AgTlBr2Cl2 (Cm)

This crystal was built from LiTlCl4 (C2/m) by making a 1 + 1 superlattice of Cl and Br (100) planes ({0001} on the underlying hexagonal axes), then replacing Li by Ag.

VASP relaxed the cell in HSE06+D3, with PBE PAW potentials (Cl, Br, Ag, Tl_d), a 520 eV cutoff, Gaussian smearing of 0.02 eV, 25% exact exchange screened at 0.2 1/Å, and energies, forces and stresses corrected to twice the k-points along each axis by r2SCAN's change. A copy was also relaxed with r2SCAN+D3(BJ) (VASP) and the machine-learned potential PET-OMat-S+D3(BJ).

Computing times, on virtual CPUs of a shared Intel Xeon server
Method | k-points | One run
HSE06+D3 (VASP) | 4×3×4 | 7.5 min on 8 CPUs
r2SCAN+D3(BJ) (VASP) | 7×4×7 | 4.7 min on 1 CPU
r2SCAN (VASP) | 7×4×7 | 7.5 min on 1 CPU
MN15-L (VASP) | 7×4×7 | 29 min on 2 CPUs
B1WC (VASP) | 4×3×4 | 2 min on 12 CPUs
PET-OMat-S+D3(BJ) | n/a | under 1 s on 1 CPU
One run is the wall time to compute the 6-atom cell from scratch, at fixed geometry with those k-points, plus any analysis of its bands, orbitals and charges, which differs between methods. Semilocal runs correct the energies, forces and stresses of HSE06+D3 (VASP) for a coarse k-mesh, and a single run's time leaves them out.

Spin-orbit coupling is left out of the properties listed below, though the crystal holds Tl. The formation energy's elemental references include the Br2 molecule. HSE06+D3 (VASP): In tests on layered crystals, this functional mostly had a layer's own lattice within 1%, but put the layers 2 to 3% too far apart. The HSE06+D3 k-mesh is coarse, which can put its gap about 0.05 eV off.

Property | Method and value
Band gap (eV) | HSE06+D3 gives 2.04, r2SCAN+D3(BJ) gives 0.88
Formation energy (eV/atom) | r2SCAN+D3(BJ) gives −0.772, PET-OMat-S+D3(BJ) gives −0.764
Volume per atom (Å³) | HSE06+D3 gives 28.20, r2SCAN+D3(BJ) gives 27.26, PET-OMat-S+D3(BJ) gives 27.37
Bulk modulus (GPa) | PET-OMat-S+D3(BJ) gives 19

In HSE06+D3 the valence edge is mainly Br p and Ag d; the conduction edge is mainly Tl s and Br p.

At 0 K, PET-OMat-S+D3(BJ) finds no imaginary vibration in a supercell of 24 atoms.

{"space_group": "Cm (No. 8)", "abc_angstrom": [13.696, 4.055, 6.921], "angles": [90, 118.32, 90], "sites": [["Ag", "2a", 0.0199, 0, 0.0173], ["Br", "2a", 0.8648, 0, 0.2027], ["Cl", "2a", 0.1218, 0, 0.7635], ["Cl", "2a", 0.6172, 0, 0.3173], ["Br", "2a", 0.3809, 0, 0.7046], ["Tl", "2a", 0.4954, 0, 0.4946]]}